Relaxed structures: Sc3InN4

In Sc3InN4, one In atom in 4 was replaced by Zn, Ge or Pb. All runs used one cell of 32 atoms, in which the atoms and the lattice relaxed.

Zn substituting for In in Sc3InN4 (R-3m), 1 in 4, relaxed in PBEsol (VASP):
{"group": "R-3m", "cell": {"a": 6.392, "c": 30.929}, "sites": [["In", "9e", 0, 0.5, 0], ["N", "6c", 0, 0, 0.1253], ["N", "6c", 0, 0, 0.3775], ["N", "18h", 0.0005, 0.5002, 0.8745], ["N", "18h", 0.0013, 0.5007, 0.6227], ["Sc", "3b", 0, 0, 0.5], ["Sc", "6c", 0, 0, 0.2499], ["Sc", "9d", 0, 0.5, 0.5], ["Sc", "18h", 0.0032, 0.5016, 0.7493], ["Zn", "3a", 0, 0, 0]]}

Ge substituting for In in Sc3InN4 (R-3m), 1 in 4, relaxed in PBEsol (VASP):
{"group": "R-3m", "cell": {"a": 6.366, "c": 30.94}, "sites": [["Ge", "3a", 0, 0, 0], ["In", "9e", 0, 0.5, 0], ["N", "6c", 0, 0, 0.1253], ["N", "6c", 0, 0, 0.3773], ["N", "18h", 0.0031, 0.5016, 0.8757], ["N", "18h", 0.0212, 0.5106, 0.6259], ["Sc", "3b", 0, 0, 0.5], ["Sc", "6c", 0, 0, 0.2491], ["Sc", "9d", 0, 0.5, 0.5], ["Sc", "18h", 0.0002, 0.5001, 0.7507]]}

Pb substituting for In in Sc3InN4 (R-3m), 1 in 4, relaxed in PBEsol (VASP):
{"group": "R-3m", "cell": {"a": 6.42, "c": 31.279}, "sites": [["In", "9e", 0, 0.5, 0], ["N", "6c", 0, 0, 0.1253], ["N", "6c", 0, 0, 0.377], ["N", "18h", 0.0002, 0.5001, 0.8748], ["N", "18h", 0.0011, 0.5006, 0.3775], ["Pb", "3a", 0, 0, 0], ["Sc", "3b", 0, 0, 0.5], ["Sc", "6c", 0, 0, 0.2482], ["Sc", "9d", 0, 0.5, 0.5], ["Sc", "18h", 0.0021, 0.5011, 0.2481]]}
